Relaxed structures: LaYInZn

In LaYInZn, every Zn atom was replaced by Al or Cd. Each began in the structure of LaYInZn, and the atoms and the lattice relaxed within its symmetry.

LaYInZn (F-43m), relaxed in LDA (GPAW):
{"group": "F-43m", "cell": {"a": 7.366}, "sites": [["In", "4c", 0.25, 0.25, 0.25], ["La", "4a", 0, 0, 0], ["Y", "4b", 0, 0, 0.5], ["Zn", "4d", 0.25, 0.25, 0.75]]}

LaYInZn (F-43m), relaxed in SCAN+rVV10 (VASP):
{"group": "F-43m", "cell": {"a": 7.515}, "sites": [["In", "4c", 0.25, 0.25, 0.25], ["La", "4a", 0, 0, 0], ["Y", "4b", 0, 0, 0.5], ["Zn", "4d", 0.25, 0.25, 0.75]]}

LaYInZn (F-43m), relaxed in rev-vdW-DF2 (CP2K):
{"group": "F-43m", "cell": {"a": 7.553}, "sites": [["In", "4c", 0.25, 0.25, 0.25], ["La", "4a", 0, 0, 0], ["Y", "4b", 0, 0, 0.5], ["Zn", "4d", 0.25, 0.25, 0.75]]}

LaYInAl (F-43m), relaxed in PBEsol (our DFT code):
{"group": "F-43m", "cell": {"a": 7.478}, "sites": [["Al", "4d", 0.25, 0.25, 0.75], ["In", "4c", 0.25, 0.25, 0.25], ["La", "4a", 0, 0, 0], ["Y", "4b", 0, 0, 0.5]]}

LaYInAl (F-43m), relaxed in LDA (GPAW):
{"group": "F-43m", "cell": {"a": 7.403}, "sites": [["Al", "4d", 0.25, 0.25, 0.75], ["In", "4c", 0.25, 0.25, 0.25], ["La", "4a", 0, 0, 0], ["Y", "4b", 0, 0, 0.5]]}

LaYInAl (F-43m), relaxed in MS2 (GPAW):
{"group": "F-43m", "cell": {"a": 7.525}, "sites": [["Al", "4d", 0.25, 0.25, 0.75], ["In", "4c", 0.25, 0.25, 0.25], ["La", "4a", 0, 0, 0], ["Y", "4b", 0, 0, 0.5]]}

LaYInAl (F-43m), relaxed in SCAN+rVV10 (VASP):
{"group": "F-43m", "cell": {"a": 7.549}, "sites": [["Al", "4d", 0.25, 0.25, 0.75], ["In", "4c", 0.25, 0.25, 0.25], ["La", "4a", 0, 0, 0], ["Y", "4b", 0, 0, 0.5]]}

LaYInAl (F-43m), relaxed in HSE06 (our DFT code):
{"group": "F-43m", "cell": {"a": 7.569}, "sites": [["Al", "4d", 0.25, 0.25, 0.75], ["In", "4c", 0.25, 0.25, 0.25], ["La", "4a", 0, 0, 0], ["Y", "4b", 0, 0, 0.5]]}

LaYInAl (F-43m), relaxed in rev-vdW-DF2 (CP2K):
{"group": "F-43m", "cell": {"a": 7.574}, "sites": [["Al", "4d", 0.25, 0.25, 0.75], ["In", "4c", 0.25, 0.25, 0.25], ["La", "4a", 0, 0, 0], ["Y", "4b", 0, 0, 0.5]]}

LaYInCd (F-43m), relaxed in PBEsol (our DFT code):
{"group": "F-43m", "cell": {"a": 7.597}, "sites": [["Cd", "4d", 0.25, 0.25, 0.75], ["In", "4c", 0.25, 0.25, 0.25], ["La", "4a", 0, 0, 0], ["Y", "4b", 0, 0, 0.5]]}

LaYInCd (F-43m), relaxed in LDA (GPAW):
{"group": "F-43m", "cell": {"a": 7.504}, "sites": [["Cd", "4d", 0.25, 0.25, 0.75], ["In", "4c", 0.25, 0.25, 0.25], ["La", "4a", 0, 0, 0], ["Y", "4b", 0, 0, 0.5]]}

LaYInCd (F-43m), relaxed in MS2 (GPAW):
{"group": "F-43m", "cell": {"a": 7.645}, "sites": [["Cd", "4d", 0.25, 0.25, 0.75], ["In", "4c", 0.25, 0.25, 0.25], ["La", "4a", 0, 0, 0], ["Y", "4b", 0, 0, 0.5]]}

LaYInCd (F-43m), relaxed in SCAN+rVV10 (VASP):
{"group": "F-43m", "cell": {"a": 7.649}, "sites": [["Cd", "4d", 0.25, 0.25, 0.75], ["In", "4c", 0.25, 0.25, 0.25], ["La", "4a", 0, 0, 0], ["Y", "4b", 0, 0, 0.5]]}

LaYInCd (F-43m), relaxed in HSE06 (our DFT code):
{"group": "F-43m", "cell": {"a": 7.716}, "sites": [["Cd", "4d", 0.25, 0.25, 0.75], ["In", "4c", 0.25, 0.25, 0.25], ["La", "4a", 0, 0, 0], ["Y", "4b", 0, 0, 0.5]]}

LaYInCd (F-43m), relaxed in rev-vdW-DF2 (CP2K):
{"group": "F-43m", "cell": {"a": 7.694}, "sites": [["Cd", "4d", 0.25, 0.25, 0.75], ["In", "4c", 0.25, 0.25, 0.25], ["La", "4a", 0, 0, 0], ["Y", "4b", 0, 0, 0.5]]}

LaYInAl (F-43m), held on the lattice of LaYInZn, relaxed in r2SCAN (our DFT code):
{"group": "F-43m", "cell": {"a": 7.561}, "sites": [["Al", "4d", 0.25, 0.25, 0.75], ["In", "4c", 0.25, 0.25, 0.25], ["La", "4a", 0, 0, 0], ["Y", "4b", 0, 0, 0.5]]}

LaYInAl (F-43m), held on the lattice of LaYInZn, relaxed in PBEsol (our DFT code):
{"group": "F-43m", "cell": {"a": 7.454}, "sites": [["Al", "4d", 0.25, 0.25, 0.75], ["In", "4c", 0.25, 0.25, 0.25], ["La", "4a", 0, 0, 0], ["Y", "4b", 0, 0, 0.5]]}

LaYInAl (F-43m), held on the lattice of LaYInZn, relaxed in LDA (GPAW):
{"group": "F-43m", "cell": {"a": 7.366}, "sites": [["Al", "4d", 0.25, 0.25, 0.75], ["In", "4c", 0.25, 0.25, 0.25], ["La", "4a", 0, 0, 0], ["Y", "4b", 0, 0, 0.5]]}

LaYInAl (F-43m), held on the lattice of LaYInZn, relaxed in MS2 (GPAW):
{"group": "F-43m", "cell": {"a": 7.5}, "sites": [["Al", "4d", 0.25, 0.25, 0.75], ["In", "4c", 0.25, 0.25, 0.25], ["La", "4a", 0, 0, 0], ["Y", "4b", 0, 0, 0.5]]}

LaYInAl (F-43m), held on the lattice of LaYInZn, relaxed in SCAN+rVV10 (VASP):
{"group": "F-43m", "cell": {"a": 7.515}, "sites": [["Al", "4d", 0.25, 0.25, 0.75], ["In", "4c", 0.25, 0.25, 0.25], ["La", "4a", 0, 0, 0], ["Y", "4b", 0, 0, 0.5]]}

LaYInAl (F-43m), held on the lattice of LaYInZn, relaxed in HSE06 (our DFT code):
{"group": "F-43m", "cell": {"a": 7.578}, "sites": [["Al", "4d", 0.25, 0.25, 0.75], ["In", "4c", 0.25, 0.25, 0.25], ["La", "4a", 0, 0, 0], ["Y", "4b", 0, 0, 0.5]]}

LaYInAl (F-43m), held on the lattice of LaYInZn, relaxed in rev-vdW-DF2 (CP2K):
{"group": "F-43m", "cell": {"a": 7.553}, "sites": [["Al", "4d", 0.25, 0.25, 0.75], ["In", "4c", 0.25, 0.25, 0.25], ["La", "4a", 0, 0, 0], ["Y", "4b", 0, 0, 0.5]]}
